Computed properties of WPt (Pmma)

This crystal was modelled from MoAg (Pmma; itself made from MoPt by substitution) by replacing Mo by W, then replacing Ag by Pt.

r2SCAN: meta-GGA DFT (VASP), gave the structure
PBE: plane-wave DFT (VASP), relaxed for itself
PBE+SOC: plane-wave DFT (GPAW), at the r2SCAN geometry
SevenNet-l3i5: machine-learned potential, relaxed for itself

Computing times, on virtual CPUs of a shared server
Method | k-points | One run
r2SCAN (VASP) | 9×15×8 | not given
r2SCAN (GPAW) | 9×15×8 | 1.7 min on 8 CPUs
PBE (VASP) | 9×15×8 | not given
PBE+SOC (GPAW) | 9×15×8 | 6 min on 2 CPUs
revTPSS (VASP) | 9×15×8 | not given
SevenNet-l3i5 | n/a | under 1 s on 1 CPU
One run is the wall time to compute the 4-atom cell from scratch, at fixed geometry with those k-points, plus any analysis of its bands, orbitals and charges, which differs between methods.

The density of states is a broadened average over interpolated bands, and can be 20% or more from the value at the Fermi level itself.

The crystal is orthorhombic (Pmma). Its primitive cell in fractional coordinates:
a, b, c = 4.491, 2.741, 4.973 Å; α, β, γ = 90°, 90°, 90°
W 0.25 0 0.1624
W 0.75 0 0.8376
Pt 0.25 0.5 0.6624
Pt 0.75 0.5 0.3376

At 0 K, PBE finds no imaginary vibration at the zone centre.

Property | Method and value
Formation energy (eV/atom) | r2SCAN gives −0.238, PBE gives −0.241, SevenNet-l3i5 gives −0.267
Volume per atom (Å³) | r2SCAN gives 15.31, PBE gives 15.54, SevenNet-l3i5 gives 15.55
Bulk modulus (GPa) | PBE gives 300, SevenNet-l3i5 gives 295
Density of states at E_F (states/eV per atom) | r2SCAN gives 0.57, PBE gives 0.67, PBE+SOC gives 0.67
Shear modulus (GPa) | PBE gives 148, SevenNet-l3i5 gives 73
Debye temperature from elasticity (K) | PBE gives 360, SevenNet-l3i5 gives 257
Highest phonon at Γ (cm⁻¹) | PBE gives 178, SevenNet-l3i5 gives 183

It has no band gap in r2SCAN, and the states at the Fermi level are mainly W d and Pt d. The force field EAM disagrees on the volume per atom, giving 16.75 Å³.